Relaxed structures: In7GaSe6S2

In In7GaSe6S2, one S atom in 4 (site 2 of 2) was replaced by P or Cl. All runs used one cell of 32 atoms, in which the atoms and the lattice relaxed.

In7GaSe6S2 (Pm), relaxed in HSE06+D3(BJ):
{"group": "Pm", "cell": {"a": 6.773, "b": 3.909, "c": 16.311, "beta": 90.36}, "sites": [["Ga", "1b", 0.8408, 0.5, 0.1672], ["In", "1a", 0.3335, 0, 0.1698], ["In", "1a", 0.3418, 0, 0.3381], ["In", "1a", 0.6574, 0, 0.663], ["In", "1a", 0.6625, 0, 0.8321], ["In", "1b", 0.1623, 0.5, 0.6623], ["In", "1b", 0.1631, 0.5, 0.832], ["In", "1b", 0.84, 0.5, 0.3282], ["S", "1a", 0.3263, 0, 0.5937], ["S", "1a", 0.6802, 0, 0.3995], ["Se", "1a", 0.3309, 0, 0.9124], ["Se", "1a", 0.683, 0, 0.0993], ["Se", "1b", 0.1541, 0.5, 0.0927], ["Se", "1b", 0.169, 0.5, 0.4148], ["Se", "1b", 0.8245, 0.5, 0.5833], ["Se", "1b", 0.8306, 0.5, 0.9118]]}

P substituting for S (site 2 of 2) in In7GaSe6S2 (Pm), 1 in 4, relaxed in r2SCAN+D3(BJ):
32
Lattice="-6.8949 3.9751 0.0334 6.8949 3.9751 -0.0334 0.0812 3.9751 -16.4569" pbc="T T T"
Se 1.134 5.957 -14.885
Se 1.134 9.944 -14.885
Se -2.113 7.95 -14.755
Se 4.783 7.95 -14.8
Ga -1.024 5.959 -13.676
In 2.368 7.95 -13.657
Ga -1.024 9.942 -13.676
In -4.525 7.95 -13.593
In -1.093 6.029 -11.023
In -1.093 9.872 -11.023
In 2.422 7.95 -10.889
In -4.386 7.95 -10.807
S -2.136 3.975 -9.956
P -2.124 7.95 -9.793
Se -5.679 5.974 -9.687
Se 1.216 5.952 -9.721
Se 5.704 5.956 -6.874
Se -1.191 5.97 -6.841
S 2.269 3.975 -6.682
S 2.271 7.95 -6.679
In 1.135 1.988 -5.584
In -2.34 3.975 -5.557
In 4.546 3.975 -5.583
In 1.135 5.962 -5.584
In 1.136 1.989 -2.789
In -2.314 3.975 -2.77
In 4.579 3.975 -2.798
In 1.136 5.962 -2.789
Se -1.156 1.989 -1.492
Se -4.603 3.975 -1.472
Se 2.29 3.975 -1.498
Se -1.156 5.961 -1.492

P substituting for S (site 2 of 2) in In7GaSe6S2 (Pm), 1 in 4, relaxed in rVV10:
32
Lattice="-7.0384 4.0593 0.0458 7.0384 4.0593 -0.0458 0.1125 4.0593 -16.4663" pbc="T T T"
Se 1.18 6.082 -14.947
Se 4.9 8.119 -14.884
Se 1.18 10.155 -14.947
Se -2.14 8.119 -14.823
Ga -1.028 6.084 -13.707
In 2.445 8.119 -13.703
Ga -1.028 10.153 -13.707
In -4.594 8.119 -13.615
In -1.099 6.164 -11.004
In -1.099 10.074 -11.004
In 2.501 8.119 -10.881
In -4.438 8.119 -10.778
S -2.154 4.059 -9.923
Se 1.269 6.076 -9.689
P -2.137 8.119 -9.735
Se -5.769 6.102 -9.644
Se -1.214 6.099 -6.891
Se 5.824 6.079 -6.936
S 2.318 4.059 -6.723
S 2.319 8.119 -6.724
In 1.164 2.03 -5.607
In -2.386 4.059 -5.584
In 4.643 4.059 -5.612
In 1.164 6.089 -5.607
In 1.168 2.029 -2.763
In 4.682 4.059 -2.778
In 1.168 6.089 -2.763
In -2.355 4.059 -2.746
Se -1.172 2.033 -1.439
Se -4.687 4.059 -1.41
Se 2.346 4.059 -1.449
Se -1.172 6.085 -1.439

P substituting for S (site 2 of 2) in In7GaSe6S2 (Pm), 1 in 4, relaxed in HSE06+D3(BJ):
32
Lattice="-6.8154 3.9373 0.0345 6.8154 3.9373 -0.0345 0.0846 3.9373 -16.0774" pbc="T T T"
Se 1.15 5.902 -14.597
Se 1.15 9.848 -14.597
Se -2.071 7.875 -14.471
Se 4.747 7.875 -14.512
Ga -0.992 5.904 -13.386
In 2.363 7.875 -13.36
Ga -0.992 9.845 -13.386
In -4.454 7.875 -13.298
In -1.054 5.97 -10.752
In -1.054 9.779 -10.752
In 2.417 7.875 -10.612
In -4.316 7.875 -10.534
S -2.081 3.937 -9.68
P -2.071 7.875 -9.513
Se -5.591 5.917 -9.407
Se 1.224 5.895 -9.442
Se 5.613 5.893 -6.769
Se -1.202 5.919 -6.735
S 2.223 3.937 -6.568
S 2.225 7.875 -6.567
In 1.1 1.969 -5.477
In -2.327 3.937 -5.453
In 4.474 3.937 -5.466
In 1.1 5.906 -5.477
In 1.105 1.969 -2.707
In -2.301 3.937 -2.69
In 4.51 3.937 -2.708
In 1.105 5.906 -2.707
Se -1.162 1.972 -1.405
Se -4.565 3.937 -1.39
Se 2.243 3.937 -1.413
Se -1.162 5.903 -1.405

Cl substituting for S (site 2 of 2) in In7GaSe6S2 (Pm), 1 in 4, relaxed in r2SCAN+D3(BJ):
32
Lattice="-6.8499 3.9769 0.0234 6.8499 3.9769 -0.0234 0.0564 3.9769 -16.7437" pbc="T T T"
Se 1.11 5.972 -15.13
Se 4.703 7.954 -15.054
Se 1.11 9.935 -15.13
Se -2.133 7.954 -15.013
Ga -1.069 5.951 -13.978
Ga -1.069 9.957 -13.978
In -4.542 7.954 -13.876
In 2.318 7.954 -13.874
In -0.876 5.676 -11.369
In 5.974 6.255 -11.393
In 2.252 3.977 -11.141
In 2.385 7.954 -11.101
Cl -2.059 7.954 -10.279
S -2.183 3.977 -10.012
Se -5.618 5.95 -9.767
Se 1.231 5.98 -9.791
Se -1.2 5.972 -6.892
Se 5.65 5.959 -6.915
S 2.241 3.977 -6.73
S 2.238 7.954 -6.733
In 1.117 1.988 -5.617
In -2.341 3.977 -5.598
In 4.507 3.977 -5.605
In 1.117 5.966 -5.617
In 1.111 1.989 -2.825
In -2.316 3.977 -2.812
In 4.534 3.977 -2.823
In 1.111 5.965 -2.825
Se -1.174 1.991 -1.519
Se -4.598 3.977 -1.506
Se 2.249 3.977 -1.526
Se -1.174 5.962 -1.519

Cl substituting for S (site 2 of 2) in In7GaSe6S2 (Pm), 1 in 4, relaxed in rVV10:
32
Lattice="-7.0108 4.0687 0.0294 7.0108 4.0687 -0.0294 0.0726 4.0687 -16.6468" pbc="T T T"
Se 1.176 6.126 -15.115
Se 1.176 10.149 -15.115
Se -2.139 8.137 -15.017
Se 4.838 8.137 -15.045
Ga -1.061 6.097 -13.951
Ga -1.061 10.177 -13.951
In -4.59 8.137 -13.866
In 2.416 8.137 -13.812
In 6.034 6.247 -11.261
In -0.977 5.959 -11.232
In 2.273 4.069 -11.054
In 2.466 8.137 -10.985
Cl -2.207 8.137 -10.024
S -2.183 4.069 -9.928
Se 1.247 6.128 -9.671
Se -5.764 6.079 -9.642
Se -1.221 6.107 -6.921
Se 5.789 6.099 -6.95
S 2.298 4.069 -6.756
S 2.294 8.137 -6.761
In 1.152 2.035 -5.621
In -2.396 4.069 -5.608
In 4.616 4.069 -5.622
In 1.152 6.103 -5.621
In 1.154 2.034 -2.775
In -2.357 4.069 -2.768
In 4.651 4.069 -2.787
In 1.154 6.103 -2.775
Se -1.188 2.036 -1.451
Se -1.188 6.102 -1.451
Se -4.687 4.069 -1.425
Se 2.319 4.069 -1.45

Cl substituting for S (site 2 of 2) in In7GaSe6S2 (Pm), 1 in 4, relaxed in HSE06+D3(BJ):
32
Lattice="-6.7735 3.9263 0.0225 6.7735 3.9263 -0.0225 0.055 3.9263 -16.341" pbc="T T T"
Se 1.099 5.9 -14.831
Se 4.655 7.853 -14.751
Se 1.099 9.805 -14.831
Se -2.141 7.853 -14.721
Ga -1.055 5.891 -13.662
Ga -1.055 9.815 -13.662
In 2.3 7.853 -13.567
In -4.52 7.853 -13.547
In -0.838 5.596 -11.08
In 5.935 6.183 -11.102
In 2.255 3.926 -10.834
In 2.372 7.853 -10.817
Cl -2.013 7.853 -9.957
S -2.147 3.926 -9.727
Se -5.543 5.869 -9.477
Se 1.231 5.91 -9.499
Se -1.194 5.896 -6.787
Se 5.58 5.883 -6.809
S 2.21 3.926 -6.618
S 2.207 7.853 -6.617
In 1.093 1.964 -5.502
In -2.319 3.926 -5.485
In 4.452 3.926 -5.493
In 1.093 5.889 -5.502
In 1.087 1.963 -2.735
In -2.299 3.926 -2.723
In 4.476 3.926 -2.735
In 1.087 5.889 -2.735
Se -1.17 1.966 -1.424
Se -4.555 3.926 -1.413
Se 2.217 3.926 -1.434
Se -1.17 5.886 -1.424
